Relaxed structures: AgBiPCl

In AgBiPCl at 1.5 GPa, every Cl atom was replaced by Br or I. Each began in the structure of AgBiPCl, and the atoms and the lattice relaxed at 1.5 GPa within its symmetry.

AgBiPBr (Pm), at 1.5 GPa, relaxed in PBE (VASP):
{"group": "Pm", "cell": {"a": 4.009, "b": 4.098, "c": 12.024, "beta": 99.32}, "sites": [["Ag", "1a", 0.1921, 0, 0.9167], ["Ag", "1a", 0.374, 0, 0.3471], ["Bi", "1b", 0.5634, 0.5, 0.5337], ["Bi", "1b", 0.7894, 0.5, 0.1393], ["Br", "1a", 0.0942, 0, 0.6712], ["Br", "1b", 0.6871, 0.5, 0.884], ["P", "1a", 0.3273, 0, 0.1316], ["P", "1b", 0.9726, 0.5, 0.3765]]}

AgBiPI (Pm), at 1.5 GPa, relaxed in PBE (VASP):
{"group": "Pm", "cell": {"a": 4.125, "b": 4.108, "c": 12.945, "beta": 99.02}, "sites": [["Ag", "1a", 0.2439, 0, 0.0514], ["Ag", "1a", 0.9992, 0, 0.6596], ["Bi", "1b", 0.0687, 0.5, 0.4887], ["Bi", "1b", 0.6336, 0.5, 0.8519], ["I", "1a", 0.4364, 0, 0.345], ["I", "1b", 0.797, 0.5, 0.1143], ["P", "1a", 0.2065, 0, 0.8554], ["P", "1b", 0.6146, 0.5, 0.6338]]}
